Relaxed structures: SiGe

Films of SiGe were cut with (001) or (100) faces. Hydrogen caps every broken bond. Indices refer to the conventional cell of the ordered crystal (C2/m). On the cubic axes of the simpler crystal in which Si and Ge aren't told apart, (001) is of the type {311} and (100) is of the type {110}. The in-plane lattice was held at the bulk's, and all atoms relaxed.

The (001) surface of SiGe (C2/m), 10.2 Å film, hydrogen-capped, relaxed in PBE (GPAW):
18
Lattice="6.8701 0 0 -1.1467 3.8001 0 0 0 23.726" pbc="T T F"
H 6.141 1.853 6.512
H 3.481 0.246 6.656
H 3.036 1.721 6.656
Ge 2.296 2.766 7.525
Ge -0.033 2.063 7.902
Si 5.678 3.786 9.136
Si 3.457 3.116 9.614
Si 3.473 1.048 10.817
Ge 1.166 0.352 11.202
Ge -0.018 2.068 12.524
Si 4.545 1.371 12.909
Si 3.414 3.103 14.112
Si 1.194 2.433 14.59
Ge 1.181 0.356 15.824
Ge 4.575 3.454 16.201
H 4.981 0.699 17.07
H 4.536 2.173 17.07
H 1.877 0.566 17.214

The (100) surface of SiGe (C2/m), 11.9 Å film, hydrogen-capped, relaxed in PBE (GPAW):
32
Lattice="11.22 0 0 0 3.9693 0 0 0 25.4117" pbc="T T F"
H 2.696 0 6.518
H 0.18 1.985 6.475
H 8.183 0 6.552
H 5.76 1.985 6.576
Si 9.102 0 7.747
Ge 10.46 1.985 7.73
Si 3.553 0 7.759
Si 4.862 1.985 7.787
Ge 2.123 0 9.711
Ge 7.751 0 9.746
Ge 6.287 1.985 9.747
Ge 0.658 1.985 9.756
Ge 3.558 0 11.729
Si 10.471 1.985 11.747
Si 9.127 0 11.752
Si 4.949 1.985 11.757
Ge 2.045 0 13.682
Si 7.696 0 13.66
Si 0.654 1.985 13.654
Si 6.352 1.985 13.664
Ge 3.48 0 15.701
Ge 9.072 0 15.666
Ge 4.945 1.985 15.656
Ge 10.536 1.985 15.665
Si 0.741 1.985 17.625
Si 2.05 0 17.653
Si 7.721 0 17.665
Ge 6.363 1.985 17.682
H 11.063 1.985 18.836
H 2.907 0 18.894
H 8.64 0 18.859
H 5.423 1.985 18.936
